Relaxed structures: Sn3Ge4C

A uniaxial stress strained Sn3Ge4C along [0001]. Positive strain is tensile. Indices refer to the conventional cell of the ordered crystal (P3m1). The atoms and the rest of the lattice relaxed, so that the only stress is the imposed one.

Sn3Ge4C (P3m1), relaxed in HSE03:
{"group": "P3m1", "cell": {"a": 4.054, "c": 13.527}, "sites": [["C", "1a", 0, 0, 0.8398], ["Ge", "1a", 0, 0, 0.6914], ["Ge", "1b", "1/3", "2/3", 0.081], ["Ge", "1b", "1/3", "2/3", 0.4157], ["Ge", "1c", "2/3", "1/3", 0.1414], ["Sn", "1b", "1/3", "2/3", 0.6087], ["Sn", "1b", "1/3", "2/3", 0.8836], ["Sn", "1c", "2/3", "1/3", 0.3384]]}

Sn3Ge4C (P3m1), -1% uniaxial strain along [0001], relaxed in r2SCAN:
{"group": "P3m1", "cell": {"a": 4.057, "c": 13.391}, "sites": [["C", "1a", 0, 0, 0.84], ["Ge", "1a", 0, 0, 0.69], ["Ge", "1b", "1/3", "2/3", 0.0821], ["Ge", "1b", "1/3", "2/3", 0.415], ["Ge", "1c", "2/3", "1/3", 0.1412], ["Sn", "1b", "1/3", "2/3", 0.6084], ["Sn", "1b", "1/3", "2/3", 0.8846], ["Sn", "1c", "2/3", "1/3", 0.3388]]}

Sn3Ge4C (P3m1), -1% uniaxial strain along [0001], relaxed in PBEsol:
{"group": "P3m1", "cell": {"a": 4.043, "c": 13.366}, "sites": [["C", "1a", 0, 0, 0.8409], ["Ge", "1a", 0, 0, 0.6909], ["Ge", "1b", "1/3", "2/3", 0.0816], ["Ge", "1b", "1/3", "2/3", 0.4152], ["Ge", "1c", "2/3", "1/3", 0.1407], ["Sn", "1b", "1/3", "2/3", 0.6085], ["Sn", "1b", "1/3", "2/3", 0.8842], ["Sn", "1c", "2/3", "1/3", 0.3381]]}

Sn3Ge4C (P3m1), -1% uniaxial strain along [0001], relaxed in HSE06:
{"group": "P3m1", "cell": {"a": 4.054, "c": 13.366}, "sites": [["C", "1a", 0, 0, 0.8403], ["Ge", "1a", 0, 0, 0.6903], ["Ge", "1b", "1/3", "2/3", 0.0817], ["Ge", "1b", "1/3", "2/3", 0.4149], ["Ge", "1c", "2/3", "1/3", 0.1412], ["Sn", "1b", "1/3", "2/3", 0.6088], ["Sn", "1b", "1/3", "2/3", 0.8839], ["Sn", "1c", "2/3", "1/3", 0.3388]]}

Sn3Ge4C (P3m1), -1% uniaxial strain along [0001], relaxed in HSE03:
{"group": "P3m1", "cell": {"a": 4.061, "c": 13.392}, "sites": [["C", "1a", 0, 0, 0.8405], ["Ge", "1a", 0, 0, 0.6909], ["Ge", "1b", "1/3", "2/3", 0.0815], ["Ge", "1b", "1/3", "2/3", 0.415], ["Ge", "1c", "2/3", "1/3", 0.1411], ["Sn", "1b", "1/3", "2/3", 0.6088], ["Sn", "1b", "1/3", "2/3", 0.8836], ["Sn", "1c", "2/3", "1/3", 0.3386]]}

Sn3Ge4C (P3m1), +1% uniaxial strain along [0001], relaxed in r2SCAN:
{"group": "P3m1", "cell": {"a": 4.042, "c": 13.662}, "sites": [["C", "1a", 0, 0, 0.8386], ["Ge", "1a", 0, 0, 0.6907], ["Ge", "1b", "1/3", "2/3", 0.0812], ["Ge", "1b", "1/3", "2/3", 0.4163], ["Ge", "1c", "2/3", "1/3", 0.142], ["Sn", "1b", "1/3", "2/3", 0.6082], ["Sn", "1b", "1/3", "2/3", 0.8845], ["Sn", "1c", "2/3", "1/3", 0.3385]]}

Sn3Ge4C (P3m1), +1% uniaxial strain along [0001], relaxed in PBEsol:
{"group": "P3m1", "cell": {"a": 4.027, "c": 13.636}, "sites": [["C", "1a", 0, 0, 0.8395], ["Ge", "1a", 0, 0, 0.6917], ["Ge", "1b", "1/3", "2/3", 0.0805], ["Ge", "1b", "1/3", "2/3", 0.4166], ["Ge", "1c", "2/3", "1/3", 0.1415], ["Sn", "1b", "1/3", "2/3", 0.6083], ["Sn", "1b", "1/3", "2/3", 0.8841], ["Sn", "1c", "2/3", "1/3", 0.3377]]}

Sn3Ge4C (P3m1), +1% uniaxial strain along [0001], relaxed in HSE06:
{"group": "P3m1", "cell": {"a": 4.04, "c": 13.636}, "sites": [["C", "1a", 0, 0, 0.839], ["Ge", "1a", 0, 0, 0.6912], ["Ge", "1b", "1/3", "2/3", 0.0808], ["Ge", "1b", "1/3", "2/3", 0.4162], ["Ge", "1c", "2/3", "1/3", 0.1419], ["Sn", "1b", "1/3", "2/3", 0.6086], ["Sn", "1b", "1/3", "2/3", 0.8838], ["Sn", "1c", "2/3", "1/3", 0.3384]]}

Sn3Ge4C (P3m1), +1% uniaxial strain along [0001], relaxed in HSE03:
{"group": "P3m1", "cell": {"a": 4.047, "c": 13.662}, "sites": [["C", "1a", 0, 0, 0.8392], ["Ge", "1a", 0, 0, 0.6919], ["Ge", "1b", "1/3", "2/3", 0.0806], ["Ge", "1b", "1/3", "2/3", 0.4163], ["Ge", "1c", "2/3", "1/3", 0.1417], ["Sn", "1b", "1/3", "2/3", 0.6085], ["Sn", "1b", "1/3", "2/3", 0.8836], ["Sn", "1c", "2/3", "1/3", 0.3382]]}

Sn3Ge4C (P3m1), +2% uniaxial strain along [0001], relaxed in r2SCAN:
{"group": "P3m1", "cell": {"a": 4.036, "c": 13.797}, "sites": [["C", "1a", 0, 0, 0.838], ["Ge", "1a", 0, 0, 0.6911], ["Ge", "1b", "1/3", "2/3", 0.0808], ["Ge", "1b", "1/3", "2/3", 0.4168], ["Ge", "1c", "2/3", "1/3", 0.1423], ["Sn", "1b", "1/3", "2/3", 0.6082], ["Sn", "1b", "1/3", "2/3", 0.8844], ["Sn", "1c", "2/3", "1/3", 0.3384]]}

Sn3Ge4C (P3m1), +2% uniaxial strain along [0001], relaxed in PBEsol:
{"group": "P3m1", "cell": {"a": 4.019, "c": 13.771}, "sites": [["C", "1a", 0, 0, 0.839], ["Ge", "1a", 0, 0, 0.6923], ["Ge", "1b", "1/3", "2/3", 0.08], ["Ge", "1b", "1/3", "2/3", 0.4173], ["Ge", "1c", "2/3", "1/3", 0.1417], ["Sn", "1b", "1/3", "2/3", 0.6082], ["Sn", "1b", "1/3", "2/3", 0.8841], ["Sn", "1c", "2/3", "1/3", 0.3375]]}

Sn3Ge4C (P3m1), +2% uniaxial strain along [0001], relaxed in HSE06:
{"group": "P3m1", "cell": {"a": 4.034, "c": 13.771}, "sites": [["C", "1a", 0, 0, 0.8384], ["Ge", "1a", 0, 0, 0.6917], ["Ge", "1b", "1/3", "2/3", 0.0804], ["Ge", "1b", "1/3", "2/3", 0.4168], ["Ge", "1c", "2/3", "1/3", 0.1422], ["Sn", "1b", "1/3", "2/3", 0.6085], ["Sn", "1b", "1/3", "2/3", 0.8838], ["Sn", "1c", "2/3", "1/3", 0.3382]]}

Sn3Ge4C (P3m1), +2% uniaxial strain along [0001], relaxed in HSE03:
{"group": "P3m1", "cell": {"a": 4.04, "c": 13.798}, "sites": [["C", "1a", 0, 0, 0.8385], ["Ge", "1a", 0, 0, 0.6923], ["Ge", "1b", "1/3", "2/3", 0.0802], ["Ge", "1b", "1/3", "2/3", 0.4169], ["Ge", "1c", "2/3", "1/3", 0.142], ["Sn", "1b", "1/3", "2/3", 0.6084], ["Sn", "1b", "1/3", "2/3", 0.8836], ["Sn", "1c", "2/3", "1/3", 0.3381]]}

Sn3Ge4C (P3m1), +2% uniaxial strain along [0001], other dimensions held, relaxed in r2SCAN:
{"group": "P3m1", "cell": {"a": 4.049, "c": 13.797}, "sites": [["C", "1a", 0, 0, 0.8379], ["Ge", "1a", 0, 0, 0.6909], ["Ge", "1b", "1/3", "2/3", 0.0809], ["Ge", "1b", "1/3", "2/3", 0.4167], ["Ge", "1c", "2/3", "1/3", 0.1422], ["Sn", "1b", "1/3", "2/3", 0.6083], ["Sn", "1b", "1/3", "2/3", 0.8844], ["Sn", "1c", "2/3", "1/3", 0.3386]]}

Sn3Ge4C (P3m1), +2% uniaxial strain along [0001], other dimensions held, relaxed in PBEsol:
{"group": "P3m1", "cell": {"a": 4.035, "c": 13.771}, "sites": [["C", "1a", 0, 0, 0.8388], ["Ge", "1a", 0, 0, 0.692], ["Ge", "1b", "1/3", "2/3", 0.0802], ["Ge", "1b", "1/3", "2/3", 0.4171], ["Ge", "1c", "2/3", "1/3", 0.1417], ["Sn", "1b", "1/3", "2/3", 0.6084], ["Sn", "1b", "1/3", "2/3", 0.884], ["Sn", "1c", "2/3", "1/3", 0.3378]]}

Sn3Ge4C (P3m1), +2% uniaxial strain along [0001], other dimensions held, relaxed in HSE06:
{"group": "P3m1", "cell": {"a": 4.047, "c": 13.771}, "sites": [["C", "1a", 0, 0, 0.8384], ["Ge", "1a", 0, 0, 0.6915], ["Ge", "1b", "1/3", "2/3", 0.0805], ["Ge", "1b", "1/3", "2/3", 0.4166], ["Ge", "1c", "2/3", "1/3", 0.1422], ["Sn", "1b", "1/3", "2/3", 0.6086], ["Sn", "1b", "1/3", "2/3", 0.8837], ["Sn", "1c", "2/3", "1/3", 0.3385]]}

Sn3Ge4C (P3m1), +2% uniaxial strain along [0001], other dimensions held, relaxed in HSE03:
{"group": "P3m1", "cell": {"a": 4.054, "c": 13.798}, "sites": [["C", "1a", 0, 0, 0.8385], ["Ge", "1a", 0, 0, 0.6922], ["Ge", "1b", "1/3", "2/3", 0.0803], ["Ge", "1b", "1/3", "2/3", 0.4167], ["Ge", "1c", "2/3", "1/3", 0.1419], ["Sn", "1b", "1/3", "2/3", 0.6085], ["Sn", "1b", "1/3", "2/3", 0.8835], ["Sn", "1c", "2/3", "1/3", 0.3383]]}
